Computed properties of In5SnBiSb2Te (P1)

This crystal was modelled from In5SnSb3Te (P1) by replacing 33.3% of the Sb by Bi in an ordered pattern.

We optimised the atoms and lattice with plane-wave r2SCAN in our DFT code. For comparison we relaxed it with PBEsol (our DFT code), the machine-learned potential MACE-MPA-0+D3(BJ) and BEEF-vdW (VASP).

Computing times, on virtual CPUs of a shared AMD EPYC server
Method | k-points | One run
r2SCAN (our DFT code) | 5×4×4 | 3.6 min on 1 CPU
PBEsol (our DFT code) | 5×4×4 | 2.5 min on 1 CPU
BEEF-vdW (VASP) | 5×4×4 | not given
r2SCAN+D3(BJ)-ATM (our DFT code) | 5×4×4 | 1.9 min on 1 CPU
r2SCANh (VASP) | 3×2×2 | not given
HSE06 (our DFT code) | 3×2×2 | 2.3 min on 1 CPU
MACE-MPA-0+D3(BJ) | n/a | under 1 s on 1 CPU
One run is the wall time to compute the 10-atom cell from scratch, at fixed geometry with those k-points, plus any analysis of its bands, orbitals and charges, which differs between methods. Semilocal runs correct the energies, forces and stresses of HSE06 (our DFT code) for a coarse k-mesh, and a single run's time leaves them out.

BEEF-vdW is a GGA with nonlocal correlation for dispersion forces, fitted with surface chemistry in mind.

The crystal is triclinic (P1). Its primitive cell in POSCAR format:
In5SnBiSb2Te
1.0
-2.7076 0.0084 -6.0541
-1.3385 7.4211 -3.0265
5.406 0.0071 -6.0511
In Sn Bi Sb Te
5 1 1 2 1
Direct
0.9965 0.0012 0.0029
0.1716 0.4063 0.1996
0.393 0.8165 0.3866
0.6044 0.1923 0.5815
0.7883 0.6178 0.7896
0.0454 0.1051 0.2917
0.2479 0.5073 0.4915
0.4318 0.9069 0.6945
0.8406 0.7077 0.0891
0.638 0.3078 0.8927

Property | r2SCAN | PBEsol | MACE-MPA-0+D3(BJ) | BEEF-vdW
Formation energy (eV/atom) | −0.204 | −0.054 | −0.027 | −0.093
Volume per atom (Å³) | 36.43 | 35.77 | 35.72 | 39.02
Bulk modulus (GPa) | n/a | 38 | 41 | 29
Shear modulus (GPa) | n/a | 17 | 13 | 15
Debye temperature from elasticity (K) | n/a | 172 | 150 | 160

It has no band gap in r2SCAN. It has none in HSE06 either.

At 0 K, r2SCAN finds no imaginary vibration at the zone centre.